Ti2BTe (R-3m)

Ti2BTe was built from Hf2BTe (R-3m) by replacing Hf by Ti.

Method
We optimised the atoms and lattice with plane-wave r2SCAN in our DFT code, keeping the symmetry. For comparison we relaxed it with the hybrid HSE06 (our DFT code).

Computing times, on virtual CPUs of a shared AMD EPYC server
Method | k-points | One run
r2SCAN (our DFT code) | 12×12×12 | 57 s on 1 CPU
SCAN (GPAW) | 12×12×12 | not given
HSE06 (our DFT code) | 10×10×10 | 44 s on 6 CPUs
PBEsol+DMFT (w2dynamics) | 14×14×14 | not given
One run is the wall time to compute the 4-atom cell from scratch, at fixed geometry with those k-points, plus any analysis of its bands, orbitals and charges, which differs between methods. DMFT's k-points and times are for primitive cells, which can have fewer atoms, and one run covers its bands and all the iterations of its loop.

The plasma energy is the unscreened one, from the bands' slopes on the Fermi surface, which was sampled on a fine grid of its own, and not on the k-mesh. It is not the plasmon's energy, which is shifted by transitions between bands. Among metals that have been measured, Drude fits to optical data mostly come within 10% of such values for simple and noble metals. They are up to about 40% lower for transition metals and their compounds, and lower still for strongly correlated ones. The mean over directions is a root mean square, and can be far from the value in any one direction: here the values in the basal plane and along c differ by a factor of up to 2.4. The resistivity is only the part that phonons cause in a perfect, ordered crystal, by the Boltzmann equation with harmonic phonons and no thermal expansion. In tests, half of 74 compounds measured 1.1 to 2 times r2SCAN's value, or 1.2 to 2.1 times PBEsol's, in part from their defects. A quarter measured more, carbides often several times as much, and a few about a third less than was computed. The mean over directions is the inverse of the mean conductivity, and is near a polycrystal's value. HSE06 tends to make a metal's bands too wide and its moments too large, so a GGA is often nearer to measurement.

Structure
The crystal is trigonal (R-3m). Its primitive cell in extended XYZ format, in Å:
4
Lattice="-3.4492 0 0 1.7246 -2.9871 0 1.7246 0.9957 6.3306" pbc="T T T"
B 0 0 0
Te 1.725 -0.996 3.165
Ti 0 0 5.211
Ti 0 -1.991 1.119

Stability
At 0 K, r2SCAN finds no imaginary vibration in a supercell of 256 atoms.

Properties
Formation energy (eV/atom): r2SCAN gives −0.636, HSE06 gives −0.650
Volume per atom (Å³): r2SCAN gives 16.31, HSE06 gives 15.96
Resistivity from phonons at 300 K (mean over directions), in μΩ cm: r2SCAN gives 38.1
Drude plasma energy (mean over directions), in eV: r2SCAN gives 3.81

It has no band gap in r2SCAN, and the states at the Fermi level are mainly Ti d. It has none in HSE06 either. Dynamical mean-field theory (PBEsol+DMFT in w2dynamics; U = 3.7 eV and J = 0.57 eV on Ti d; a static U of 2 eV on Te p) describes the paramagnet at 600 K. Such results depend on U and J, and some true Mott insulators stay metals. The paramagnet is a Fermi liquid. It has a mass enhancement of 1.1 and no large unscreened d moment.